Crystal record: K3Nb2BiO9 (P-3m1)

The starting structure is a calculated one from the Alexandria database (agm004673843).

We optimised the atoms and lattice with plane-wave HSE06 in our DFT code, keeping the symmetry. For comparison we relaxed it with r2SCAN (our DFT code) and the machine-learned potential MACE-MPA-0.

Computing times, on virtual CPUs of a shared AMD EPYC server
Method | k-points | One run
HSE06 (our DFT code) | 6×6×4 | 52 s on 4 CPUs
HSE06 (VASP) | 4×4×3 | not given
r2SCAN (our DFT code) | 6×6×4 | 40 s on 1 CPU
LAK (VASP) | 6×6×4 | not given
B3PW91 (VASP) | 3×3×2 | not given
HSE06+BSE (VASP) | 5×5×4 | not given
MACE-MPA-0 | n/a | under 1 s on 1 CPU
One run is the wall time to compute the 15-atom cell from scratch, at fixed geometry with those k-points, plus any analysis of its bands, orbitals and charges, which differs between methods. Semilocal runs correct the energies, forces and stresses of HSE06 (VASP) for a coarse k-mesh, and a single run's time leaves them out. The time of a method with +BSE in its name includes its semilocal bands and screening, but not the run whose gap it borrows.

Spin-orbit coupling is left out of the properties listed below, though the crystal holds Bi.

The crystal is trigonal (P-3m1). Its primitive cell in POSCAR format:
K3Nb2BiO9
1.0
5.6989 0 0
-2.8494 4.9354 0
0 0 6.9847
O K Nb Bi
9 3 2 1
Direct
0.5 0 0
0 0.5 0
0.5 0.5 0
0.1708 0.8292 0.6737
0.8292 0.1708 0.3263
0.1708 0.3417 0.6737
0.8292 0.6583 0.3263
0.6583 0.8292 0.6737
0.3417 0.1708 0.3263
0 0 0
0.3333 0.6667 0.3334
0.6667 0.3333 0.6666
0.3333 0.6667 0.838
0.6667 0.3333 0.162
0 0 0.5

At 0 K, PBEsol in our DFT code finds no imaginary vibration at the zone centre, though MACE-MPA-0 finds it unstable, with imaginary vibration at the zone centre (down to 31i cm⁻¹).

Property | Method and value
Band gap (eV) | HSE06 gives 2.82, r2SCAN gives 1.68
Formation energy (eV/atom) | HSE06 gives −2.065, r2SCAN gives −2.259, MACE-MPA-0 gives −2.141
Volume per atom (Å³) | HSE06 gives 13.10, r2SCAN gives 13.26, MACE-MPA-0 gives 14.05
Bulk modulus (GPa) | MACE-MPA-0 gives 132
Harmonic-mean electron mass (m_e) | r2SCAN gives 0.362

In HSE06 the gap is indirect. Local-orbital optB88-vdW in the program SIESTA disagrees on the band gap, giving 0.54 eV. Excitons were added by the Bethe-Salpeter equation (HSE06+BSE, in VASP), on r2SCAN bands moved rigidly to the gap of HSE06. In tests, such excitons' binding energies lay 10 to 90% above those of published calculations. The ions are held still. In a polar crystal their screening weakens the real binding, at times severalfold if it is well under 1 eV. The equation's k-mesh and limited bands can put its refractive index 5% off, or 10% near the absorption edge. HSE06's gap is often 1 to 3 eV too narrow in a wide-gap crystal, and about 1 eV in a thin film, which puts the excitons too low by as much, and an index up to 15% too high. In HSE06+BSE, the lowest direct exciton's binding energy is 0.41 eV and the mean refractive index at 589 nm is 2.46. The binding energy counts from the smallest direct gap, and that exciton is dark or weak.